Computed properties of Ag2SbGaO4 (P-3m1)

This crystal was built from Ag2InGaO4 (P-3m1) by replacing In by Sb.

Our DFT code relaxed the cell in r2SCAN, with our DFT code's soft PAW datasets, plane waves to 500 eV, Gaussian smearing of 0.1 eV. A copy was also relaxed with the hybrid HSE06 (our DFT code) and PBEsol (our DFT code).

Computing times, on virtual CPUs of a shared AMD EPYC server
Method | k-points | One run
r2SCAN (our DFT code) | 13×13×3 | 45 s on 1 CPU
PBEsol (our DFT code) | 13×13×3 | 28 s on 1 CPU
r2SCAN (our DFT code, second run) | 13×13×3 | 29 s on 1 CPU
MS-B86bl (VASP) | 13×13×3 | not given
HSE06 (our DFT code) | 12×12×3 | 33 s on 6 CPUs
One run is the wall time to compute the 8-atom cell from scratch, at fixed geometry with those k-points, plus any analysis of its bands, orbitals and charges, which differs between methods.

A machine-learned potential finds that this structure, once disturbed, distorts and gains at least 81 meV per atom. Spin-orbit coupling is left out of the properties listed below, though the crystal holds Sb.

data_Ag2SbGaO4
_symmetry_space_group_name_H-M 'P-3m1'
_symmetry_Int_Tables_number 164
_cell_length_a 3.168
_cell_length_b 3.168
_cell_length_c 12.992
_cell_angle_alpha 90
_cell_angle_beta 90
_cell_angle_gamma 120
loop_
_atom_site_label
_atom_site_fract_x
_atom_site_fract_y
_atom_site_fract_z
O1 0.3333 0.6667 0.1052
O2 0.3333 0.6667 0.4275
Ga1 0 0 0.5
Ag1 0.3333 0.6667 0.2657
Sb1 0 0 0

Property | Method and value
Band gap (eV) | r2SCAN gives 0.32, HSE06 gives 0.81, PBEsol gives 0.15
Formation energy (eV/atom) | r2SCAN gives −0.909, HSE06 gives −0.777, PBEsol gives −0.870
Volume per atom (Å³) | r2SCAN gives 14.11, HSE06 gives 14.28, PBEsol gives 13.94
Bulk modulus (GPa) | HSE06 gives 113, PBEsol gives 113
Shear modulus (GPa) | HSE06 gives 26, PBEsol gives 29
Debye temperature from elasticity (K) | HSE06 gives 272, PBEsol gives 282

In r2SCAN the gap is indirect; the valence edge is mainly O p and Sb s; the conduction edge is mainly O s, Ga s and Ag s.

At 0 K, r2SCAN finds it unstable, with imaginary vibration at the zone centre (down to 56i cm⁻¹), though PBEsol finds no imaginary vibration at the zone centre.